Relaxed structures: Sr5Mg

Films of Sr5Mg with (10-10) faces were cut to different thicknesses. Each has the bulk's composition, and bare surfaces. Indices refer to the conventional cell of the ordered crystal (R32). On the hexagonal axes of the simpler crystal in which Mg and Sr aren't told apart, (10-10) is of the type {11-20}. The in-plane lattice was held at the bulk's, and all atoms relaxed.

Sr5Mg (R32), relaxed in PBEsol (VASP):
{"group": "R32", "cell": {"a": 6.983, "c": 19.772}, "sites": [["Mg", "3b", 0, 0, 0.5], ["Sr", "6c", 0, 0, 0.1638], ["Sr", "9d", 0, 0.6557, 0]]}

The (10-10) surface of Sr5Mg (R32), 4.0 Å film, relaxed in PBEsol (VASP):
12
Lattice="6.9832 0 0 0 19.7723 0 0 0 15.1492" pbc="T T F"
Sr 3.324 3.362 6.305
Sr 6.11 13.277 6.297
Sr 6.26 6.558 6.432
Sr 2.768 9.783 6.357
Sr 5.984 19.659 6.441
Mg 3.487 16.564 7.349
Mg 6.978 3.208 7.8
Sr 2.492 0.113 8.708
Sr 2.769 13.214 8.717
Sr 6.26 9.989 8.792
Sr 6.815 16.41 8.844
Sr 2.618 6.495 8.852

The (10-10) surface of Sr5Mg (R32), 6.0 Å film, relaxed in PBEsol (VASP):
18
Lattice="6.9832 0 0 0 19.7723 0 0 0 17.1646" pbc="T T F"
Sr 6.279 1.578 5.678
Sr 2.492 4.253 6.737
Sr 2.474 9.097 6.755
Sr 0.57 16.402 6.821
Sr 6.021 11.801 7.04
Sr 2.811 0.048 7.202
Mg 4.168 16.377 7.631
Sr 6.071 6.92 7.805
Mg 5.484 3.295 8.582
Sr 2.576 13.182 8.582
Sr 6.071 19.443 9.359
Mg 4.168 9.987 9.534
Sr 2.811 6.543 9.962
Sr 6.021 14.562 10.125
Sr 0.57 9.961 10.344
Sr 2.492 2.338 10.427
Sr 2.474 17.267 10.41
Sr 6.279 5.013 11.486

The (10-10) surface of Sr5Mg (R32), 8.1 Å film, relaxed in PBEsol (VASP):
24
Lattice="6.9832 0 0 0 19.7723 0 0 0 19.1801" pbc="T T F"
Sr 2.584 3.312 6.198
Sr 6.614 13.185 6.441
Sr 4.032 9.627 6.537
Sr 6.038 5.588 6.706
Sr 6.088 1.083 6.756
Mg 1.863 16.206 7.264
Sr 5.459 16.682 8.366
Sr 2.988 13.108 8.499
Sr 2.632 19.59 8.512
Sr 2.496 6.517 8.652
Sr 0.539 9.976 9.04
Mg 0.566 3.317 9.124
Sr 4.031 3.205 10.14
Mg 4.057 9.865 10.056
Sr 5.988 6.665 10.528
Sr 6.479 0.074 10.681
Sr 6.124 13.364 10.668
Sr 1.967 16.272 10.815
Mg 5.355 16.748 11.916
Sr 2.597 12.099 12.424
Sr 2.546 7.594 12.474
Sr 0.541 3.554 12.644
Sr 3.122 19.769 12.739
Sr 6.076 9.869 12.982
